Relaxed structures from a DFT study of Zr on Si's site in Si3N4 (P63/m); neutral

They can include metastable forms, forms that only their symmetry keeps from distorting, and reference structures, such as a clean host or a free molecule. Many lattices were held, and may come from another functional.

A supercell with the defect (48 N, 35 Si and 1 Zr atoms), relaxed in r2SCAN:
84
Lattice="3.8027 -6.5864 5.8111 -7.6053 0 5.8111 -3.8027 -6.5864 -5.8111" pbc="T T T"
N -2.789 -8.758 -2.176
N -2.423 -4.593 -2.179
N -6.281 -6.44 -2.121
Si -4.036 -3.946 -2.078
N -1.178 -11.061 -0.999
Si -3.583 -9.29 -0.729
N -5.156 -8.558 -0.707
N -9.002 -6.808 -0.74
N -1.469 -6.757 -0.736
Si -6.224 -5.449 -0.699
Si -1.593 -5.033 -0.724
N -1.383 -1.952 -0.739
N -4.809 -4.451 -0.636
Zr -0.368 -10.485 0.731
N -2.7 -8.851 0.73
N -7.6 -8.78 0.717
N 0.04 -8.53 0.735
Si -6.01 -8.109 0.735
Si -8.98 -7.735 0.726
Si -1.4 -7.654 0.732
N -2.406 -4.579 0.74
N -3.798 -2.189 0.73
Si -2.205 -1.508 0.726
N -6.209 -6.392 0.751
Si -4 -3.909 0.768
Si -5.438 -11.669 2.167
N -3.859 -10.994 2.169
Si -3.59 -9.29 2.188
N -5.163 -8.553 2.18
N -8.997 -6.806 2.195
N -1.481 -6.76 2.2
Si -6.215 -5.437 2.191
Si 1.383 -5.411 2.16
Si -9.16 -5.083 2.196
Si -1.59 -5.038 2.194
N -7.581 -4.389 2.207
N -4.814 -4.423 2.193
N 0.002 -4.374 2.185
Si -7.389 -2.675 2.181
Si 0.212 -2.658 2.178
N -1.373 -1.955 2.185
Si -2.524 -12.075 2.251
N -1.178 -11.075 2.455
Si -7.833 -10.505 3.541
N -6.247 -11.215 3.625
N -7.603 -8.79 3.646
N -2.792 -8.766 3.632
N -0.027 -8.817 3.633
Si -6.007 -8.106 3.638
Si 1.565 -8.139 3.606
Si -8.99 -7.744 3.644
Si -1.395 -7.748 3.627
N -6.199 -6.383 3.64
N 1.306 -6.434 3.565
N -2.433 -4.598 3.638
Si -4.015 -3.91 3.623
N -6.585 -2.167 3.629
N -3.802 -2.211 3.618
Si -5.174 -1.165 3.626
Si -2.213 -1.549 3.652
Si 1.284 -5.486 5.01
Si -5.363 -11.676 5.063
N -3.782 -10.979 5.058
Si -3.589 -9.267 5.084
N -5.162 -8.545 5.085
N -1.418 -6.802 5.082
Si -6.219 -5.4 5.068
Si -1.627 -5.08 5.085
N -7.605 -4.371 5.086
N -4.832 -4.38 5.051
N -0.05 -4.407 5.085
Si -7.398 -2.653 5.08
N -6.116 -11.27 6.535
N -2.781 -8.772 6.537
Si -5.96 -8.016 6.531
Si -1.385 -7.751 6.534
N 1.417 -6.357 6.535
N -6.117 -6.308 6.515
N -2.462 -4.637 6.525
Si -4.024 -3.903 6.492
N -6.593 -2.153 6.535
N -4.83 -4.39 7.919
N -5.164 -8.548 7.979
N -1.41 -6.801 7.982

A supercell with the defect (120 N, 89 Si and 1 Zr atoms), relaxed in r2SCAN:
210
Lattice="0 -13.1728 0 -11.408 -6.5864 0 0 0 -14.5277" pbc="T T T"
N -9.917 -17.853 -13.801
N -6.584 -15.358 -13.801
N -3.799 -15.354 -13.802
N -11.359 -15.097 -13.801
Si -9.754 -14.584 -13.801
Si -5.191 -14.332 -13.801
N -9.9 -12.871 -13.801
N -2.387 -12.937 -13.801
N -6.275 -11.224 -13.801
Si -7.833 -10.478 -13.801
Zr -0.362 -10.468 -13.801
N -7.595 -8.77 -13.801
N -2.695 -8.848 -13.801
N -10.392 -8.736 -13.801
Si -6.005 -8.097 -13.801
Si -8.976 -7.73 -13.801
Si -1.398 -7.645 -13.801
N -6.193 -6.375 -13.801
N -2.415 -4.582 -13.801
Si -4.006 -3.9 -13.801
Si -2.206 -1.502 -13.801
N -8.964 -15.117 -12.35
N -5.155 -8.544 -12.357
N -4.806 -4.419 -12.352
Si -9.16 -18.257 -12.329
Si -7.391 -15.846 -12.343
N -5.223 -13.385 -12.347
Si -2.52 -12.066 -12.277
Si -10.015 -11.976 -12.338
Si -5.442 -11.665 -12.349
N -3.861 -10.989 -12.35
N -8.631 -10.945 -12.332
Si -3.585 -9.286 -12.341
Si -11.197 -9.238 -12.345
N -8.991 -6.804 -12.332
N -1.474 -6.754 -12.328
Si -6.209 -5.43 -12.346
Si -1.596 -5.031 -12.338
N -7.582 -4.387 -12.32
N -0.001 -4.369 -12.343
N -1.378 -1.951 -12.342
N -1.174 -11.06 -12.077
N -10.031 -17.792 -10.883
N -6.587 -15.35 -10.89
Si -9.821 -14.69 -10.903
Si -5.187 -14.334 -10.89
N -10.006 -12.961 -10.904
N -6.248 -11.215 -10.887
Si -7.816 -10.484 -10.881
N -10.387 -8.755 -10.888
N -7.588 -8.776 -10.882
N -2.791 -8.766 -10.891
N -0.01 -8.795 -10.898
Si -5.997 -8.103 -10.896
Si -8.976 -7.747 -10.884
Si -1.394 -7.741 -10.895
N -6.182 -6.382 -10.896
N -2.424 -4.593 -10.881
Si -4.02 -3.925 -10.89
N -3.82 -2.217 -10.895
Si -2.232 -1.552 -10.879
N -2.489 -13.025 -10.843
Si -0.225 -10.52 -10.796
Si -9.191 -18.245 -9.434
Si -7.398 -15.851 -9.443
N -8.984 -15.144 -9.448
N -5.224 -13.385 -9.438
Si -10.027 -12.021 -9.442
Si -2.434 -12.038 -9.419
Si -5.399 -11.662 -9.441
N -11.407 -10.981 -9.44
N -8.63 -10.995 -9.437
N -3.806 -10.984 -9.441
N -1.02 -11.031 -9.365
Si -11.197 -9.265 -9.439
Si -3.593 -9.269 -9.438
N -5.174 -8.562 -9.441
N -9.008 -6.796 -9.434
N -1.411 -6.796 -9.441
Si -6.224 -5.439 -9.44
Si -1.59 -5.069 -9.438
N -7.602 -4.396 -9.437
N -4.821 -4.426 -9.438
N -1.377 -1.985 -9.435
N -10.02 -17.789 -7.98
N -11.406 -15.378 -7.986
N -6.591 -15.355 -7.99
Si -9.815 -14.698 -7.991
Si -5.189 -14.336 -7.989
N -9.998 -12.974 -7.991
N -2.41 -12.988 -7.975
N -6.232 -11.209 -7.988
Si -7.816 -10.505 -7.986
Si -0.2 -10.511 -7.959
N -10.39 -8.765 -7.987
N -7.605 -8.79 -7.987
N -2.783 -8.768 -7.988
Si -6.014 -8.114 -7.99
Si -8.985 -7.749 -7.987
Si -1.38 -7.75 -7.989
N -6.196 -6.391 -7.99
N -2.428 -4.624 -7.987
Si -4.013 -3.923 -7.989
N -3.809 -2.207 -7.99
Si -2.217 -1.534 -7.985
Si -9.182 -18.248 -6.538
Si -7.395 -15.855 -6.538
N -8.979 -15.148 -6.538
N -5.218 -13.386 -6.538
Si -10.027 -12.026 -6.538
Si -2.425 -12.03 -6.538
Si -5.395 -11.661 -6.537
N -8.625 -11.006 -6.537
N -3.802 -10.984 -6.538
N -1.02 -11.015 -6.537
Si -11.198 -9.269 -6.538
Si -3.592 -9.268 -6.538
N -5.177 -8.564 -6.538
N -9.009 -6.799 -6.537
N -1.406 -6.8 -6.537
Si -6.219 -5.442 -6.538
Si -1.591 -5.076 -6.537
N -7.595 -4.399 -6.538
N -4.818 -4.424 -6.537
N 0.001 -4.399 -6.538
N -1.377 -1.986 -6.538
N -10.02 -17.789 -5.095
N -11.406 -15.378 -5.088
N -6.591 -15.355 -5.085
Si -9.815 -14.698 -5.084
Si -5.189 -14.336 -5.086
N -9.998 -12.974 -5.084
N -2.41 -12.987 -5.1
N -6.232 -11.209 -5.087
Si -7.816 -10.505 -5.088
Si -0.2 -10.511 -5.116
N -10.39 -8.765 -5.088
N -7.605 -8.79 -5.088
N -2.784 -8.768 -5.087
Si -6.014 -8.114 -5.085
Si -8.985 -7.749 -5.088
Si -1.38 -7.75 -5.086
N -6.196 -6.391 -5.085
N -2.428 -4.624 -5.088
Si -4.013 -3.923 -5.086
N -3.809 -2.207 -5.085
Si -2.217 -1.534 -5.09
Si -2.434 -12.038 -3.656
N -1.02 -11.031 -3.71
Si -9.191 -18.245 -3.642
Si -7.398 -15.851 -3.633
N -8.984 -15.144 -3.627
N -5.224 -13.385 -3.637
Si -10.027 -12.021 -3.633
Si -5.399 -11.662 -3.634
N -11.407 -10.981 -3.635
N -8.63 -10.995 -3.638
N -3.806 -10.984 -3.634
Si -11.197 -9.265 -3.636
Si -3.593 -9.269 -3.637
N -5.174 -8.562 -3.634
N -9.008 -6.796 -3.641
N -1.411 -6.796 -3.634
Si -6.224 -5.439 -3.636
Si -1.59 -5.069 -3.637
N -7.602 -4.396 -3.639
N -4.821 -4.426 -3.637
N -1.377 -1.985 -3.64
Si -0.225 -10.52 -2.279
N -10.031 -17.792 -2.192
N -6.587 -15.35 -2.185
Si -9.821 -14.69 -2.172
Si -5.187 -14.334 -2.185
N -10.006 -12.961 -2.171
N -2.49 -13.024 -2.232
N -6.248 -11.215 -2.188
Si -7.816 -10.484 -2.194
N -10.387 -8.755 -2.187
N -7.588 -8.776 -2.193
N -2.791 -8.766 -2.184
N -0.01 -8.795 -2.177
Si -5.997 -8.102 -2.179
Si -8.976 -7.747 -2.191
Si -1.394 -7.741 -2.18
N -6.182 -6.382 -2.179
N -2.424 -4.592 -2.194
Si -4.02 -3.925 -2.185
N -3.82 -2.217 -2.18
Si -2.232 -1.552 -2.197
N -1.174 -11.06 -0.999
Si -2.52 -12.066 -0.798
N -7.582 -4.387 -0.755
Si -9.16 -18.257 -0.746
Si -7.391 -15.846 -0.732
N -8.964 -15.117 -0.725
N -5.223 -13.385 -0.728
Si -10.015 -11.976 -0.737
Si -5.442 -11.665 -0.726
N -3.861 -10.989 -0.725
N -8.631 -10.945 -0.743
Si -3.585 -9.286 -0.734
Si -11.197 -9.238 -0.73
N -5.155 -8.544 -0.718
N -8.991 -6.804 -0.743
N -1.474 -6.754 -0.747
Si -6.209 -5.43 -0.729
Si -1.596 -5.031 -0.737
N -4.806 -4.419 -0.723
N -0.001 -4.369 -0.732
N -1.378 -1.951 -0.733

A supercell with the defect (48 N, 35 Si and 1 Zr atoms), relaxed in HSE06:
84
Lattice="3.7991 -6.5802 5.8041 -7.5982 0 5.8041 -3.7991 -6.5802 -5.8041" pbc="T T T"
N -2.784 -8.754 -2.173
N -2.422 -4.592 -2.177
N -6.274 -6.44 -2.119
Si -4.035 -3.946 -2.076
N -1.177 -11.055 -0.994
Si -3.575 -9.286 -0.729
N -5.148 -8.556 -0.706
N -8.992 -6.804 -0.739
N -1.465 -6.753 -0.736
Si -6.219 -5.45 -0.699
Si -1.591 -5.031 -0.724
N -1.379 -1.956 -0.738
N -4.806 -4.452 -0.636
Zr -0.369 -10.475 0.73
N -7.591 -8.776 0.716
N -2.694 -8.847 0.729
N 0.042 -8.528 0.734
Si -6.003 -8.108 0.734
Si -8.969 -7.73 0.725
Si -1.395 -7.649 0.73
N -6.203 -6.392 0.75
N -2.405 -4.579 0.739
N -3.793 -2.192 0.729
Si -2.202 -1.513 0.724
Si -3.998 -3.909 0.767
Si -2.523 -12.07 2.248
N -3.854 -10.988 2.167
Si -3.582 -9.286 2.185
N -5.155 -8.55 2.177
N -8.988 -6.802 2.192
N -1.478 -6.757 2.196
Si -6.211 -5.438 2.187
Si 1.38 -5.411 2.158
Si -9.152 -5.08 2.192
Si -1.588 -5.036 2.191
N -7.574 -4.389 2.204
N -4.811 -4.423 2.19
N 0.003 -4.374 2.183
Si -7.379 -2.678 2.179
Si 0.215 -2.661 2.175
N -1.369 -1.958 2.181
N -1.177 -11.069 2.448
Si -7.827 -10.499 3.536
N -6.242 -11.208 3.621
N -7.595 -8.786 3.64
N -2.787 -8.761 3.627
N -0.026 -8.814 3.628
Si -6 -8.105 3.633
Si 1.565 -8.139 3.602
Si -8.979 -7.739 3.639
Si -1.39 -7.743 3.622
N -6.194 -6.383 3.635
N 1.305 -6.435 3.561
N -2.431 -4.597 3.633
Si -4.012 -3.911 3.618
N -6.576 -2.168 3.625
N -3.797 -2.213 3.613
Si -2.209 -1.555 3.648
Si -5.166 -1.166 3.621
Si 1.282 -5.488 5.004
N -4.828 -4.381 5.044
Si -5.358 -11.667 5.058
N -3.778 -10.973 5.052
Si -3.583 -9.262 5.077
N -5.155 -8.541 5.079
N -1.414 -6.798 5.076
Si -6.214 -5.401 5.061
Si -1.625 -5.077 5.078
N -7.598 -4.371 5.079
N -0.049 -4.408 5.079
Si -7.388 -2.655 5.074
N -6.115 -11.261 6.527
N -2.776 -8.767 6.529
Si -5.953 -8.014 6.523
Si -1.381 -7.747 6.526
N 1.415 -6.358 6.527
N -6.111 -6.307 6.507
N -2.46 -4.636 6.517
Si -4.022 -3.903 6.484
N -6.584 -2.155 6.527
N -4.826 -4.391 7.909
N -5.157 -8.544 7.969
N -1.407 -6.797 7.972
Si -1.634 -5.079 7.968

A supercell with the defect (48 N, 35 Si and 1 Zr atoms), relaxed in PBEsol:
84
Lattice="3.8129 -6.6042 5.8211 -7.6259 0 5.8211 -3.8129 -6.6042 -5.8211" pbc="T T T"
N -2.783 -8.784 -2.18
N -2.437 -4.6 -2.182
N -6.303 -6.474 -2.125
Si -4.059 -3.959 -2.083
N -1.193 -11.096 -0.998
Si -3.576 -9.324 -0.731
N -5.158 -8.593 -0.707
N -9.024 -6.817 -0.74
N -1.468 -6.769 -0.737
Si -6.249 -5.477 -0.702
Si -1.6 -5.04 -0.725
N -1.377 -1.972 -0.74
N -4.833 -4.471 -0.637
Zr -0.391 -10.513 0.732
N -2.689 -8.884 0.731
N -7.619 -8.806 0.717
N 0.045 -8.566 0.737
Si -6.02 -8.147 0.736
Si -8.995 -7.748 0.727
Si -1.392 -7.673 0.732
N -2.419 -4.587 0.741
N -3.806 -2.2 0.731
Si -2.204 -1.529 0.727
N -6.231 -6.424 0.751
Si -4.022 -3.922 0.77
Si -5.457 -11.692 2.17
N -3.869 -11.028 2.171
Si -3.583 -9.322 2.191
N -5.166 -8.587 2.183
N -9.02 -6.815 2.198
N -1.481 -6.774 2.202
Si -6.242 -5.466 2.193
Si 1.381 -5.439 2.166
Si -9.195 -5.086 2.198
Si -1.596 -5.045 2.197
N -7.604 -4.405 2.209
N -4.84 -4.441 2.196
N 0.005 -4.391 2.19
Si -7.395 -2.689 2.185
Si 0.228 -2.673 2.181
N -1.366 -1.974 2.188
Si -2.541 -12.124 2.253
N -1.193 -11.111 2.456
Si -7.865 -10.532 3.548
N -6.271 -11.24 3.631
N -2.786 -8.792 3.638
N -0.026 -8.847 3.64
Si 1.576 -8.18 3.612
Si -6.017 -8.143 3.643
Si -9.004 -7.758 3.65
Si -1.386 -7.763 3.633
N 1.305 -6.47 3.571
N -6.221 -6.415 3.646
N -2.446 -4.606 3.644
Si -4.038 -3.923 3.628
N -6.589 -2.174 3.635
N -3.81 -2.221 3.624
Si -5.177 -1.161 3.632
N -7.621 -8.816 3.651
Si -2.212 -1.572 3.659
Si 1.279 -5.518 5.02
Si -5.386 -11.696 5.073
N -3.794 -11.013 5.066
Si -3.584 -9.298 5.092
N -5.167 -8.58 5.093
N -1.414 -6.814 5.091
Si -6.244 -5.429 5.076
Si -1.636 -5.087 5.093
N -7.625 -4.387 5.095
N -4.857 -4.397 5.058
N -0.049 -4.424 5.095
Si -7.403 -2.667 5.089
N -6.154 -11.288 6.546
N -2.775 -8.798 6.548
Si -5.969 -8.056 6.542
Si -1.379 -7.767 6.545
N 1.419 -6.391 6.546
N -6.134 -6.34 6.527
N -2.477 -4.645 6.536
Si -4.048 -3.914 6.502
N -6.597 -2.161 6.546
N -4.854 -4.406 7.933
N -5.168 -8.583 7.993
N -1.406 -6.812 7.995
